Relaxed structures: MgO2

In MgO2, one Mg atom in 16 was replaced by Sc, Y or Lu. All runs used one cell of 48 atoms, in which the atoms and the lattice relaxed.

Sc substituting for Mg in MgO2 (Pa-3), 1 in 16, spin-polarized, relaxed in r2SCAN:
{"group": "R-3", "cell": {"a": 13.737, "c": 8.411}, "sites": [["Mg", "9e", 0, 0.5, 0], ["Mg", "18f", 0.0004, 0.7488, 0.0006], ["Mg", "18f", 0.0831, 0.1679, 0.6645], ["O", "6c", 0, 0, 0.4113], ["O", "18f", 0.0004, 0.5, 0.5886], ["O", "18f", 0.0212, 0.1373, 0.1391], ["O", "18f", 0.0242, 0.6365, 0.1382], ["O", "18f", 0.0291, 0.2203, 0.4694], ["O", "18f", 0.0522, 0.8536, 0.1983], ["Sc", "3a", 0, 0, 0]]}

Sc substituting for Mg in MgO2 (Pa-3), 1 in 16, spin-polarized, relaxed in PBEsol:
{"group": "R-3", "cell": {"a": 13.748, "c": 8.421}, "sites": [["Mg", "9e", 0, 0.5, 0], ["Mg", "18f", 0.0004, 0.749, 0.0007], ["Mg", "18f", 0.083, 0.1678, 0.6646], ["O", "6c", 0, 0, 0.4118], ["O", "18f", 0.0004, 0.5, 0.5881], ["O", "18f", 0.0217, 0.137, 0.1388], ["O", "18f", 0.0245, 0.6367, 0.1383], ["O", "18f", 0.0289, 0.2204, 0.4695], ["O", "18f", 0.0525, 0.854, 0.1981], ["Sc", "3a", 0, 0, 0]]}

Y substituting for Mg in MgO2 (Pa-3), 1 in 16, spin-polarized, relaxed in r2SCAN:
{"group": "R-3", "cell": {"a": 13.811, "c": 8.45}, "sites": [["Mg", "9e", 0, 0.5, 0], ["Mg", "18f", 0.0003, 0.7467, 0.0008], ["Mg", "18f", 0.0844, 0.1692, 0.6622], ["O", "6c", 0, 0, 0.4113], ["O", "18f", 0.001, 0.5005, 0.5883], ["O", "18f", 0.0204, 0.1449, 0.146], ["O", "18f", 0.0253, 0.6367, 0.1386], ["O", "18f", 0.0302, 0.2207, 0.4701], ["O", "18f", 0.0508, 0.8526, 0.1981], ["Y", "3a", 0, 0, 0]]}

Y substituting for Mg in MgO2 (Pa-3), 1 in 16, spin-polarized, relaxed in PBEsol:
{"group": "R-3", "cell": {"a": 13.816, "c": 8.462}, "sites": [["Mg", "9e", 0, 0.5, 0], ["Mg", "18f", 0.0003, 0.7469, 0.0009], ["Mg", "18f", 0.0842, 0.169, 0.6624], ["O", "6c", 0, 0, 0.4119], ["O", "18f", 0.001, 0.5005, 0.5878], ["O", "18f", 0.0209, 0.1444, 0.1459], ["O", "18f", 0.0255, 0.6368, 0.1389], ["O", "18f", 0.0299, 0.2208, 0.4701], ["O", "18f", 0.0511, 0.853, 0.1979], ["Y", "3a", 0, 0, 0]]}

Lu substituting for Mg in MgO2 (Pa-3), 1 in 16, spin-polarized, relaxed in r2SCAN:
{"group": "R-3", "cell": {"a": 13.79, "c": 8.437}, "sites": [["Lu", "3a", 0, 0, 0], ["Mg", "9e", 0, 0.5, 0], ["Mg", "18f", 0.0004, 0.7474, 0.0008], ["Mg", "18f", 0.0839, 0.1688, 0.6629], ["O", "6c", 0, 0, 0.4113], ["O", "18f", 0.0008, 0.5003, 0.5884], ["O", "18f", 0.0202, 0.1421, 0.1435], ["O", "18f", 0.0249, 0.6366, 0.1386], ["O", "18f", 0.0298, 0.2206, 0.4697], ["O", "18f", 0.0512, 0.8526, 0.1984]]}

Lu substituting for Mg in MgO2 (Pa-3), 1 in 16, spin-polarized, relaxed in PBEsol:
{"group": "R-3", "cell": {"a": 13.798, "c": 8.45}, "sites": [["Lu", "3a", 0, 0, 0], ["Mg", "9e", 0, 0.5, 0], ["Mg", "18f", 0.0004, 0.7475, 0.0009], ["Mg", "18f", 0.0838, 0.1687, 0.663], ["O", "6c", 0, 0, 0.4119], ["O", "18f", 0.0008, 0.5003, 0.5879], ["O", "18f", 0.0208, 0.1419, 0.1435], ["O", "18f", 0.0251, 0.6367, 0.1388], ["O", "18f", 0.0295, 0.2207, 0.4698], ["O", "18f", 0.0514, 0.853, 0.1983]]}
